Crystal record: AgPO2 (P4mm)

This crystal was modelled from AgSbO2 (P4mm; itself made from SnO by substitution) by replacing Sb by P.

How was it computed?
PBE+D3(BJ): plane-wave DFT (VASP), gave the structure

Computing times, on virtual CPUs of a shared server
Method | k-points | One run
PBE+D3(BJ) (VASP) | 10×10×9 | 64 s on 1 CPU
One run is the wall time to compute the 4-atom cell from scratch, at fixed geometry with those k-points, plus any analysis of its bands, orbitals and charges, which differs between methods.

The cell's proportions changed by 32% as it relaxed. A machine-learned potential finds that this structure, once disturbed, distorts and gains at least 593 meV per atom. The density of states is a broadened average over interpolated bands, and can be 20% or more from the value at the Fermi level itself. The formation energy's elemental references include orthorhombic P.

What does the calculation predict?
Method | Formation energy (eV/atom) | Volume per atom (Å³) | Density of states at E_F (states/eV per atom)
PBE+D3(BJ) | −0.560 | 12.18 | 0.12

It has no band gap in PBE+D3(BJ), and the states at the Fermi level are mainly O p.

Where are the atoms?
data_AgPO2
_symmetry_space_group_name_H-M 'P4mm'
_symmetry_Int_Tables_number 99
_cell_length_a 3.243
_cell_length_b 3.243
_cell_length_c 4.634
_cell_angle_alpha 90
_cell_angle_beta 90
_cell_angle_gamma 90
loop_
_atom_site_label
_atom_site_fract_x
_atom_site_fract_y
_atom_site_fract_z
O1 0 0.5 0.9318
Ag1 0 0 0.3477
P1 0.5 0.5 0.7887